Relaxed structures: HfO2

Films of HfO2 with (100) faces were cut to different thicknesses. Each has the bulk's composition, and bare surfaces. The in-plane lattice was held at the bulk's, and all atoms relaxed.

The (100) surface of HfO2 (Pca21), 5.2 Å film, relaxed in r2SCAN (VASP):
12
Lattice="5.0368 0 0 0 5.0084 0 0 0 18.0478" pbc="T T F"
O 2.741 2.506 6.784
O 0.237 5.007 6.784
Hf 1.489 1.252 7.706
Hf 4.008 3.756 7.689
O 2.763 0.005 8.579
O 0.215 2.499 8.579
O 0.245 0.005 9.469
O 2.734 2.499 9.469
Hf 4.008 1.252 10.342
Hf 1.489 3.756 10.359
O 0.223 2.506 11.264
O 2.756 5.007 11.264

The (100) surface of HfO2 (Pca21), 7.8 Å film, relaxed in r2SCAN (VASP):
18
Lattice="5.0368 0 0 0 5.0084 0 0 0 20.6502" pbc="T T F"
O 2.61 2.537 6.672
O 0.369 4.976 6.671
Hf 4.008 3.757 7.392
Hf 1.489 1.252 7.729
O 3.028 0.1 8.406
O 4.987 2.404 8.406
O 0.535 0.086 9.446
O 2.443 2.418 9.446
Hf 4.008 1.252 10.046
Hf 1.489 3.756 10.604
O 4.962 2.59 11.204
O 3.053 4.923 11.204
O 2.469 2.604 12.244
O 0.509 4.908 12.244
Hf 4.008 3.756 12.921
Hf 1.49 1.252 13.259
O 2.887 0.032 13.979
O 0.092 2.471 13.979

The (100) surface of HfO2 (Pca21), 10.4 Å film, relaxed in r2SCAN (VASP):
24
Lattice="5.0368 0 0 0 5.0084 0 0 0 23.2526" pbc="T T F"
O 2.601 2.538 6.554
O 0.377 4.974 6.554
Hf 4.008 3.756 7.259
Hf 1.489 1.252 7.62
O 3.043 0.106 8.277
O 4.972 2.398 8.277
O 0.556 0.092 9.344
O 2.423 2.412 9.344
Hf 4.008 1.252 9.905
Hf 1.489 3.756 10.529
O 4.907 2.618 11.078
O 3.109 4.895 11.078
O 2.388 2.618 12.175
O 0.59 4.895 12.175
Hf 4.008 3.756 12.724
Hf 1.489 1.252 13.348
O 3.074 0.092 13.908
O 4.941 2.412 13.908
O 0.525 0.106 14.975
O 2.454 2.398 14.975
Hf 4.008 1.252 15.632
Hf 1.489 3.756 15.994
O 0.083 2.538 16.699
O 2.896 4.974 16.699
